Relaxed structures: FeNi4

Films of FeNi4 with (100) faces were cut to different thicknesses. Each has the bulk's composition, and bare surfaces. Indices refer to the conventional cell of the ordered crystal (C2/m). On the cubic axes of the simpler crystal in which Fe and Ni aren't told apart, (100) is of the type {211}. The in-plane lattice was held at the bulk's, and all atoms relaxed.

FeNi4 (C2/m), spin-polarized, relaxed in PBEsol (VASP):
{"group": "C2/m", "cell": {"a": 8.165, "b": 2.453, "c": 6.035, "beta": 119.36}, "sites": [["Fe", "2c", 0, 0, 0.5], ["Ni", "4i", 0.1006, 0.5, 0.9019], ["Ni", "4i", 0.1994, 0, 0.3006]]}

The (100) surface of FeNi4 (C2/m), 3.6 Å film, spin-polarized, relaxed in PBEsol (VASP):
5
Lattice="6.0354 0 0 0 2.4531 0 0 0 15.8372" pbc="T T F"
Ni 2.997 1.227 6.659
Ni 0.969 0 7.171
Fe 5.019 1.227 7.919
Ni 3.034 0 8.667
Ni 1.007 1.227 9.179

The (100) surface of FeNi4 (C2/m), 7.1 Å film, spin-polarized, relaxed in PBEsol (VASP):
10
Lattice="6.0354 0 0 0 2.4531 0 0 0 19.395" pbc="T T F"
Ni 2.994 1.227 6.615
Ni 1.007 0 7.251
Fe 5.029 1.227 7.855
Ni 3.013 0 8.655
Ni 0.98 1.227 9.371
Ni 5.025 0 10.024
Ni 2.992 1.227 10.74
Fe 0.976 0 11.54
Ni 4.998 1.227 12.144
Ni 3.011 0 12.78

The (100) surface of FeNi4 (C2/m), 10.7 Å film, spin-polarized, relaxed in PBEsol (VASP):
15
Lattice="6.0354 0 0 0 2.4531 0 0 0 22.9529" pbc="T T F"
Ni 2.987 1.227 6.63
Ni 0.997 0 7.244
Fe 5.023 1.227 7.853
Ni 3.006 0 8.667
Ni 0.977 1.227 9.354
Ni 5.019 0 10.033
Ni 3.01 1.227 10.775
Fe 0.986 0 11.476
Ni 4.996 1.227 12.177
Ni 2.988 0 12.919
Ni 0.995 1.227 13.599
Ni 5 0 14.286
Fe 2.984 1.227 15.1
Ni 0.974 0 15.709
Ni 5.02 1.227 16.323
